Relaxed structures: MnFe3Co3Pt

In MnFe3Co3Pt, every Fe atom was replaced by Ni or Pd. Each began in the structure of MnFe3Co3Pt, and the atoms and the lattice relaxed within its symmetry.

MnPd3Co3Pt (P4mm), held on the lattice of MnFe3Co3Pt, spin-polarized, relaxed in PBEsol:
{"group": "P4mm", "cell": {"a": 3.574, "c": 7.278}, "sites": [["Co", "1a", 0, 0, 0.022], ["Co", "2c", 0, 0.5, 0.2419], ["Mn", "1b", 0.5, 0.5, 0.4858], ["Pd", "1b", 0.5, 0.5, 0.0168], ["Pd", "2c", 0, 0.5, 0.7536], ["Pt", "1a", 0, 0, 0.4844]]}

MnPd3Co3Pt (P4mm), held on the lattice of MnFe3Co3Pt, spin-polarized, relaxed in HSE06 (doubtful: it relaxed to a cell whose proportions differ from the given one's by over 8%):
{"group": "P4mm", "cell": {"a": 3.626, "c": 8.046}, "sites": [["Co", "1a", 0, 0, 0.0149], ["Co", "2c", 0, 0.5, 0.2418], ["Mn", "1b", 0.5, 0.5, 0.4982], ["Pd", "1b", 0.5, 0.5, 0.0094], ["Pd", "2c", 0, 0.5, 0.754], ["Pt", "1a", 0, 0, 0.4858]]}
